Trigonal CoNi2Cu4 from first principles

The starting structure is that of Cu (Fm-3m), with 2/7 of the Cu replaced by Ni and 1/7 of the Cu replaced by Co in one ordered arrangement.

How was it computed?
We optimised the atoms and lattice with plane-wave PBEsol in VASP, keeping the symmetry. We then ran r2SCAN (VASP) and mBEEF (VASP) on the result. For comparison we relaxed it with the machine-learned potential PET-OMat-S.

Computing times, on virtual CPUs of a shared Intel Xeon server
Method | k-points | One run
PBEsol (VASP) | 16×16×16 | not given
r2SCAN (VASP) | 16×16×16 | not given
mBEEF (VASP) | 16×16×16 | not given
PET-OMat-S | n/a | under 1 s on 1 CPU
PBEsol+DMFT (w2dynamics) | 16×16×16 | 20 min on 16 CPUs
One run is the wall time to compute the 7-atom cell from scratch, at fixed geometry with those k-points, plus any analysis of its bands, orbitals and charges, which differs between methods. DMFT's k-points and times are for primitive cells, which can have fewer atoms, and one run covers its bands and all the iterations of its loop.

mBEEF is a meta-GGA that was fitted to molecules, solids and adsorption together. The density of states is a broadened average over interpolated bands, and can be 20% or more from the value at the Fermi level itself. The spins were started parallel, and another order may lie lower.

Where are the atoms?
{"space_group": "R3m (No. 160, hexagonal axes)", "abc_angstrom": [2.476, 2.476, 43], "angles": [90, 90, 120], "sites": [["Co", "3a", 0, 0, 0.0003], ["Ni", "3a", 0, 0, 0.8567], ["Ni", "3a", 0, 0, 0.4289], ["Cu", "3a", 0, 0, 0.2858], ["Cu", "3a", 0, 0, 0.5706], ["Cu", "3a", 0, 0, 0.1428], ["Cu", "3a", 0, 0, 0.7149]]}

What does the calculation predict?
Property | Method and value
Formation energy (eV/atom) | PBEsol gives 0.047, PET-OMat-S gives 0.045
Spin moment per atom (μB) | PBEsol gives 0.22, r2SCAN gives 0.34, mBEEF gives 0.36
Volume per atom (Å³) | PBEsol gives 10.87, PET-OMat-S gives 11.29
Bulk modulus (GPa) | PET-OMat-S gives 169
Density of states at E_F (states/eV per atom) | PBEsol gives 0.81, r2SCAN gives 0.59, mBEEF gives 0.60

It has no band gap in PBEsol, and the states at the Fermi level are mainly Ni d and Co d. Dynamical mean-field theory (PBEsol+DMFT in w2dynamics; U = 7.3 eV and J = 0.88 eV on Co d; U = 8.5 eV and J = 0.93 eV on Ni d) describes the paramagnet at 600 K. Such results depend on U and J. The paramagnet is a Fermi liquid. It has a mass enhancement of 2.4 and unscreened d moments of up to 1.0 μB.

What is known of its stability?
At 0 K, PET-OMat-S finds no imaginary vibration at the zone centre. In PBEsol it is unstable against its elements.